Relaxed structures: ZrO2

In ZrO2, every Zr atom was replaced by Hf or W. Each began in the structure of ZrO2, and the atoms and the lattice relaxed within its symmetry.

WO2 (P21/c), held on the lattice of ZrO2, relaxed in PBE (VASP):
{"group": "P2_1/c", "cell": {"a": 5.192, "b": 5.245, "c": 5.38, "beta": 99.66}, "sites": [["O", "4e", 0.0675, 0.1657, 0.8582], ["O", "4e", 0.4508, 0.7439, 0.9985], ["W", "4e", 0.2752, 0.0492, 0.1961]]}
